Relaxed structures: HfZr3Se6Te2

Hydrostatic pressure was applied to HfZr3Se6Te2. The atoms and the lattice relaxed at each pressure.

HfZr3Se6Te2 (P3m1), relaxed in rev-vdW-DF2 (VASP):
{"group": "P3m1", "cell": {"a": 3.798, "c": 25.257}, "sites": [["Hf", "1a", 0, 0, 0.2529], ["Se", "1b", "1/3", "2/3", 0.0566], ["Se", "1b", "1/3", "2/3", 0.3126], ["Se", "1b", "1/3", "2/3", 0.5721], ["Se", "1b", "1/3", "2/3", 0.8142], ["Se", "1c", "2/3", "1/3", 0.689], ["Se", "1c", "2/3", "1/3", 0.9313], ["Te", "1c", "2/3", "1/3", 0.1785], ["Te", "1c", "2/3", "1/3", 0.4357], ["Zr", "1a", 0, 0, 0.5116], ["Zr", "1a", 0, 0, 0.7517], ["Zr", "1a", 0, 0, 0.9938]]}

HfZr3Se6Te2 (P3m1), at 1.5 GPa, relaxed in r2SCAN+D3(BJ) (VASP):
{"group": "P3m1", "cell": {"a": 3.789, "c": 24.713}, "sites": [["Hf", "1a", 0, 0, 0.2529], ["Se", "1b", "1/3", "2/3", 0.0569], ["Se", "1b", "1/3", "2/3", 0.313], ["Se", "1b", "1/3", "2/3", 0.5727], ["Se", "1b", "1/3", "2/3", 0.8147], ["Se", "1c", "2/3", "1/3", 0.6886], ["Se", "1c", "2/3", "1/3", 0.9306], ["Te", "1c", "2/3", "1/3", 0.1782], ["Te", "1c", "2/3", "1/3", 0.4353], ["Zr", "1a", 0, 0, 0.5118], ["Zr", "1a", 0, 0, 0.7517], ["Zr", "1a", 0, 0, 0.9936]]}

HfZr3Se6Te2 (P3m1), at 1.5 GPa, relaxed in rev-vdW-DF2 (VASP):
{"group": "P3m1", "cell": {"a": 3.76, "c": 24.663}, "sites": [["Hf", "1a", 0, 0, 0.2528], ["Se", "1b", "1/3", "2/3", 0.0586], ["Se", "1b", "1/3", "2/3", 0.3146], ["Se", "1b", "1/3", "2/3", 0.5741], ["Se", "1b", "1/3", "2/3", 0.8162], ["Se", "1c", "2/3", "1/3", 0.6872], ["Se", "1c", "2/3", "1/3", 0.9294], ["Te", "1c", "2/3", "1/3", 0.1764], ["Te", "1c", "2/3", "1/3", 0.4335], ["Zr", "1a", 0, 0, 0.5116], ["Zr", "1a", 0, 0, 0.7518], ["Zr", "1a", 0, 0, 0.9938]]}

HfZr3Se6Te2 (P3m1), at 3 GPa, relaxed in r2SCAN+D3(BJ) (VASP):
{"group": "P3m1", "cell": {"a": 3.759, "c": 24.296}, "sites": [["Hf", "1a", 0, 0, 0.2529], ["Se", "1b", "1/3", "2/3", 0.0582], ["Se", "1b", "1/3", "2/3", 0.3143], ["Se", "1b", "1/3", "2/3", 0.574], ["Se", "1b", "1/3", "2/3", 0.816], ["Se", "1c", "2/3", "1/3", 0.6874], ["Se", "1c", "2/3", "1/3", 0.9294], ["Te", "1c", "2/3", "1/3", 0.1768], ["Te", "1c", "2/3", "1/3", 0.4339], ["Zr", "1a", 0, 0, 0.5117], ["Zr", "1a", 0, 0, 0.7518], ["Zr", "1a", 0, 0, 0.9936]]}

HfZr3Se6Te2 (P3m1), at 3 GPa, relaxed in rev-vdW-DF2 (VASP):
{"group": "P3m1", "cell": {"a": 3.726, "c": 24.276}, "sites": [["Hf", "1a", 0, 0, 0.2527], ["Se", "1b", "1/3", "2/3", 0.06], ["Se", "1b", "1/3", "2/3", 0.316], ["Se", "1b", "1/3", "2/3", 0.5755], ["Se", "1b", "1/3", "2/3", 0.8177], ["Se", "1c", "2/3", "1/3", 0.686], ["Se", "1c", "2/3", "1/3", 0.9281], ["Te", "1c", "2/3", "1/3", 0.1749], ["Te", "1c", "2/3", "1/3", 0.432], ["Zr", "1a", 0, 0, 0.5115], ["Zr", "1a", 0, 0, 0.7519], ["Zr", "1a", 0, 0, 0.9938]]}

HfZr3Se6Te2 (P3m1), at 4.5 GPa, relaxed in r2SCAN+D3(BJ) (VASP):
{"group": "P3m1", "cell": {"a": 3.733, "c": 23.989}, "sites": [["Hf", "1a", 0, 0, 0.2529], ["Se", "1b", "1/3", "2/3", 0.0593], ["Se", "1b", "1/3", "2/3", 0.3153], ["Se", "1b", "1/3", "2/3", 0.575], ["Se", "1b", "1/3", "2/3", 0.8171], ["Se", "1c", "2/3", "1/3", 0.6864], ["Se", "1c", "2/3", "1/3", 0.9284], ["Te", "1c", "2/3", "1/3", 0.1757], ["Te", "1c", "2/3", "1/3", 0.4328], ["Zr", "1a", 0, 0, 0.5116], ["Zr", "1a", 0, 0, 0.7518], ["Zr", "1a", 0, 0, 0.9936]]}

HfZr3Se6Te2 (P3m1), at 4.5 GPa, relaxed in rev-vdW-DF2 (VASP):
{"group": "P3m1", "cell": {"a": 3.695, "c": 23.998}, "sites": [["Hf", "1a", 0, 0, 0.2525], ["Se", "1b", "1/3", "2/3", 0.0612], ["Se", "1b", "1/3", "2/3", 0.3171], ["Se", "1b", "1/3", "2/3", 0.5765], ["Se", "1b", "1/3", "2/3", 0.8188], ["Se", "1c", "2/3", "1/3", 0.685], ["Se", "1c", "2/3", "1/3", 0.9271], ["Te", "1c", "2/3", "1/3", 0.1738], ["Te", "1c", "2/3", "1/3", 0.4308], ["Zr", "1a", 0, 0, 0.5113], ["Zr", "1a", 0, 0, 0.752], ["Zr", "1a", 0, 0, 0.9938]]}
